Relaxed structures: Pt3Te8

Films of Pt3Te8 with (0001) faces were cut to different thicknesses. Each has the bulk's composition, and bare surfaces. The in-plane lattice was held at the bulk's, and all atoms relaxed.

Pt3Te8 (R-3), relaxed in PBEsol:
{"group": "R-3", "cell": {"a": 9.301, "c": 10.808}, "sites": [["Pt", "9d", 0, 0.5, 0.5], ["Te", "6c", 0, 0, 0.1395], ["Te", "18f", 0.006, 0.2456, 0.6084]]}

The (0001) surface of Pt3Te8 (R-3), 3.6 Å film, relaxed in r2SCAN:
11
Lattice="9.4729 0 0 -4.7364 8.2037 0 0 0 15.3423" pbc="T T F"
Te 3.556 0.69 6.851
Te 7.097 2.735 6.851
Te 3.556 4.779 6.851
Te 0 0 7.671
Pt 0 2.735 7.671
Te 0 5.469 7.671
Pt -2.368 6.836 7.671
Pt 2.368 6.836 7.671
Te 5.917 0.69 8.491
Te 2.376 2.735 8.491
Te 5.917 4.779 8.491

The (0001) surface of Pt3Te8 (R-3), 3.6 Å film, relaxed in PBEsol:
11
Lattice="9.3006 0 0 -4.6503 8.0545 0 0 0 15.3423" pbc="T T F"
Te 3.503 0.697 6.825
Te 6.946 2.685 6.825
Te 3.502 4.672 6.825
Te 0 0 7.671
Pt 0 2.685 7.671
Te 0 5.37 7.671
Pt -2.325 6.712 7.671
Pt 2.325 6.712 7.671
Te 5.798 0.697 8.517
Te 2.355 2.685 8.517
Te 5.798 4.673 8.517

The (0001) surface of Pt3Te8 (R-3), 7.2 Å film, relaxed in r2SCAN:
22
Lattice="9.4729 0 0 -4.7364 8.2037 0 0 0 18.9447" pbc="T T F"
Te 3.432 0.699 6.654
Te 7.152 2.623 6.654
Te 3.626 4.882 6.654
Te 0 0 7.081
Pt 0.013 2.682 7.808
Pt -2.421 6.852 7.808
Pt 2.408 6.874 7.808
Te 0 5.469 8.03
Te 5.977 0.839 8.63
Te 2.475 2.608 8.63
Te 5.758 4.757 8.63
Te 2.262 0.127 10.315
Te 8.232 1.895 10.315
Te 3.715 6.182 10.315
Te 0 5.469 10.914
Pt 4.723 0.053 11.137
Pt 2.421 4.087 11.137
Pt 7.065 4.064 11.137
Te 4.736 2.735 11.864
Te 7.058 0.112 12.29
Te 1.304 2.036 12.29
Te 5.847 6.056 12.29

The (0001) surface of Pt3Te8 (R-3), 7.2 Å film, relaxed in PBEsol:
22
Lattice="9.3006 0 0 -4.6503 8.0545 0 0 0 18.9447" pbc="T T F"
Te 3.413 0.695 6.693
Te 6.992 2.608 6.693
Te 3.546 4.752 6.693
Te 0 0 7.076
Pt 0.013 2.653 7.832
Pt -2.359 6.717 7.832
Pt 2.346 6.739 7.832
Te 0 5.37 8.006
Te 5.803 0.817 8.684
Te 2.456 2.62 8.684
Te 5.691 4.617 8.684
Te 2.194 0.064 10.26
Te 8.148 1.868 10.26
Te 3.609 6.122 10.26
Te 0 5.37 10.939
Pt 4.637 0.032 11.112
Pt 2.359 4.023 11.112
Pt 6.954 4 11.112
Te 4.65 2.685 11.869
Te 6.958 0.077 12.251
Te 1.238 1.99 12.251
Te 5.755 5.988 12.251

The (0001) surface of Pt3Te8 (R-3), 10.8 Å film, relaxed in r2SCAN:
33
Lattice="9.4729 0 0 -4.7364 8.2037 0 0 0 22.5471" pbc="T T F"
Te 3.682 0.617 6.736
Te 7.097 2.881 6.736
Te 3.429 4.706 6.736
Te 0 0 7.067
Pt -0.041 2.72 7.847
Pt 2.401 6.808 7.847
Pt -2.36 6.879 7.847
Te 0 5.469 7.851
Te 5.843 0.698 8.714
Te 2.42 2.795 8.714
Te 5.947 4.711 8.714
Te -1.147 2.015 10.229
Te 3.565 6.203 10.229
Te -2.418 8.189 10.229
Te 0 5.469 10.815
Pt 4.736 0 11.274
Pt -2.368 4.102 11.274
Pt 2.368 4.102 11.274
Te 4.736 2.735 11.732
Te 7.155 0.014 12.318
Te 1.171 2 12.318
Te 5.883 6.189 12.318
Te -1.21 3.493 13.833
Te 2.317 5.409 13.833
Te -1.106 7.506 13.833
Pt 7.096 1.324 14.7
Pt 2.335 1.396 14.7
Te 4.736 2.735 14.696
Pt 4.778 5.483 14.7
Te 0 0 15.48
Te 1.307 3.497 15.811
Te -2.361 5.323 15.811
Te 1.054 7.587 15.811

The (0001) surface of Pt3Te8 (R-3), 10.8 Å film, relaxed in PBEsol:
33
Lattice="9.3006 0 0 -4.6503 8.0545 0 0 0 22.5471" pbc="T T F"
Te 3.589 0.665 6.76
Te 6.93 2.776 6.76
Te 3.432 4.614 6.76
Te 0 0 7.069
Te 0 5.37 7.816
Pt -0.035 2.656 7.85
Pt 2.367 6.697 7.85
Pt -2.333 6.756 7.85
Te 5.735 0.714 8.752
Te 2.401 2.731 8.752
Te 5.815 4.61 8.752
Te -1.108 1.959 10.214
Te 3.508 6.116 10.214
Te -2.4 8.035 10.214
Te 0 5.37 10.791
Pt 4.65 0 11.274
Pt -2.325 4.027 11.274
Pt 2.325 4.027 11.274
Te 4.65 2.685 11.756
Te 7.05 0.02 12.333
Te 1.142 1.939 12.333
Te 5.758 6.096 12.333
Te -1.164 3.445 13.795
Te 2.249 5.324 13.795
Te -1.085 7.341 13.795
Pt 6.983 1.298 14.697
Pt 2.283 1.358 14.697
Te 4.65 2.685 14.731
Pt 4.685 5.398 14.697
Te 0 0 15.478
Te 1.219 3.441 15.788
Te -2.28 5.279 15.788
Te 1.061 7.389 15.788
